Relaxed structures: Mn2SnS4

In Mn2SnS4, every S atom was replaced by O, Se or Te. Each began in the structure of Mn2SnS4, and the atoms and the lattice relaxed within its symmetry.

Mn2SnO4 (Cmmm), spin-polarized, relaxed in PBEsol (our DFT code):
{"group": "Cmmm", "cell": {"a": 6.111, "b": 8.982, "c": 3.156}, "sites": [["Mn", "4e", 0.25, 0.25, 0], ["O", "4g", 0.2239, 0.5, 0], ["O", "4j", 0, 0.2694, 0.5], ["Sn", "2c", 0, 0.5, 0.5]]}

Mn2SnO4 (Cmmm), spin-polarized, relaxed in HSE06 (our DFT code):
{"group": "Cmmm", "cell": {"a": 6.276, "b": 9.021, "c": 3.155}, "sites": [["Mn", "4e", 0.25, 0.25, 0], ["O", "4g", 0.2153, 0.5, 0], ["O", "4j", 0, 0.2726, 0.5], ["Sn", "2c", 0, 0.5, 0.5]]}

Mn2SnSe4 (started in P2/m), spin-polarized, relaxed in PBEsol (our DFT code) (doubtful: it relaxed to a cell whose proportions differ from the given one's by over 8%):
{"group": "Cmmm", "cell": {"a": 7.491, "b": 10.622, "c": 3.763}, "sites": [["Mn", "4e", 0.25, 0.25, 0], ["Se", "4g", 0.2407, 0, 0], ["Se", "4j", 0, 0.2457, 0.5], ["Sn", "2c", 0, 0.5, 0.5]]}

Mn2SnSe4 (P2/m), spin-polarized, relaxed in HSE06 (our DFT code):
{"group": "P2/m", "cell": {"a": 6.726, "b": 3.841, "c": 6.727, "beta": 109.23}, "sites": [["Mn", "1c", 0, 0, 0.5], ["Mn", "1d", 0.5, 0, 0], ["Se", "2m", 0.2571, 0, 0.2561], ["Se", "2n", 0.2549, 0.5, 0.7442], ["Sn", "1h", 0.5, 0.5, 0.5]]}

Mn2SnTe4 (Cmmm), spin-polarized, not the ground state, relaxed in PBEsol (our DFT code):
{"group": "Cmmm", "cell": {"a": 7.929, "b": 11.297, "c": 4.011}, "sites": [["Mn", "4e", 0.25, 0.25, 0], ["Sn", "2c", 0, 0.5, 0.5], ["Te", "4g", 0.2267, 0, 0], ["Te", "4j", 0, 0.2392, 0.5]]}

Mn2SnTe4 (started in Cmmm), spin-polarized, not the ground state, relaxed in HSE06 (our DFT code):
{"group": "P2/m", "cell": {"a": 7.215, "b": 4.117, "c": 7.217, "beta": 109.11}, "sites": [["Mn", "1c", 0, 0, 0.5], ["Mn", "1d", 0.5, 0, 0], ["Sn", "1h", 0.5, 0.5, 0.5], ["Te", "2m", 0.2507, 0, 0.2506], ["Te", "2n", 0.2515, 0.5, 0.7484]]}

Mn2SnTe4 (Cmmm), spin-polarized, not the ground state, relaxed in LDA (CP2K):
{"group": "Cmmm", "cell": {"a": 7.927, "b": 11.275, "c": 3.999}, "sites": [["Mn", "4e", 0.25, 0.25, 0], ["Sn", "2c", 0, 0.5, 0.5], ["Te", "4g", 0.2303, 0, 0], ["Te", "4j", 0, 0.241, 0.5]]}

Mn2SnSe4 (Cmmm), held on the lattice of Mn2SnS4, spin-polarized, relaxed in r2SCAN (our DFT code):
{"group": "Cmmm", "cell": {"a": 7.361, "b": 10.435, "c": 3.665}, "sites": [["Mn", "4e", 0.25, 0.25, 0], ["Se", "4g", 0.2382, 0, 0], ["Se", "4j", 0, 0.2445, 0.5], ["Sn", "2c", 0, 0.5, 0.5]]}

Mn2SnSe4 (Cmmm), held on the lattice of Mn2SnS4, spin-polarized, relaxed in PBEsol (our DFT code):
{"group": "Cmmm", "cell": {"a": 7.136, "b": 10.209, "c": 3.608}, "sites": [["Mn", "4e", 0.25, 0.25, 0], ["Se", "4g", 0.2241, 0, 0], ["Se", "4j", 0, 0.2371, 0.5], ["Sn", "2c", 0, 0.5, 0.5]]}

Mn2SnSe4 (Cmmm), held on the lattice of Mn2SnS4, spin-polarized, relaxed in HSE06 (our DFT code):
{"group": "Cmmm", "cell": {"a": 7.434, "b": 10.491, "c": 3.671}, "sites": [["Mn", "4e", 0.25, 0.25, 0], ["Se", "4g", 0.2426, 0, 0], ["Se", "4j", 0, 0.2467, 0.5], ["Sn", "2c", 0, 0.5, 0.5]]}
